SnGe2SiO8 (Imm2)

SnGe2SiO8 was built from SnGe2SiO8 (Cmmm; itself made from GeO2 by substitution) by rearranging the Si and Ge atoms into a pattern of space group Imm2.

Our DFT code relaxed the cell in PBEsol, with our DFT code's soft PAW datasets, plane waves to 420 eV, Gaussian smearing of 0.02 eV. That geometry also served for the hybrid HSE06@PBE (GPAW). A copy was also relaxed with the machine-learned potential MACE-MPA-0.

Computing times, on virtual CPUs of a shared Intel Xeon (Granite Rapids) server
Method | k-points | One run
PBEsol (our DFT code) | 4×4×4 | 3.3 min on 1 CPU
r2SCAN (our DFT code) | 4×4×4 | 87 s on 1 CPU
HSE06@PBE (GPAW) | 2×2×2 | not given
MACE-MPA-0 | n/a | 1 s on 1 CPU
One run is the wall time to compute the 24-atom cell from scratch, at fixed geometry with those k-points, plus any analysis of its bands, orbitals and charges, which differs between methods.

data_SnGe2SiO8
_symmetry_space_group_name_H-M 'Imm2'
_symmetry_Int_Tables_number 44
_cell_length_a 6.244
_cell_length_b 6.362
_cell_length_c 11.698
_cell_angle_alpha 90
_cell_angle_beta 90
_cell_angle_gamma 90
loop_
_atom_site_label
_atom_site_fract_x
_atom_site_fract_y
_atom_site_fract_z
O1 0.2914 0 0.882
O2 0.3048 0 0.3899
O3 0 0.1945 0.9934
O4 0 0.1968 0.501
O5 0.3068 0 0.61
O6 0.2997 0 0.1179
O7 0 0.1815 0.2504
O8 0 0.1776 0.7558
Si1 0.5 0 0.4989
Ge1 0 0.5 0.4987
Ge2 0 0 0.3796
Si2 0 0 0.8793
Ge3 0 0 0.1179
Ge4 0 0 0.6232
Sn1 0 0.5 0.2489
Sn2 0.5 0 0.253

Method | Band gap (eV) | Formation energy (eV/atom) | Volume per atom (Å³) | Bulk modulus (GPa)
PBEsol | 1.76 | −1.940 | 9.68 | 228
HSE06@PBE | 3.66 | n/a | n/a | n/a
MACE-MPA-0 | n/a | −1.981 | 9.96 | n/a

In PBEsol the gap is direct in this ordered cell; the valence edge is mainly O p; the conduction edge is mainly Ge s and O s.

At 0 K, PBEsol finds no imaginary vibration at the zone centre, though MACE-MPA-0 finds it unstable, with imaginary vibration at the zone centre (down to 38i cm⁻¹). In PBEsol another ordering, of space group Cmmm, lies 7 meV/atom lower.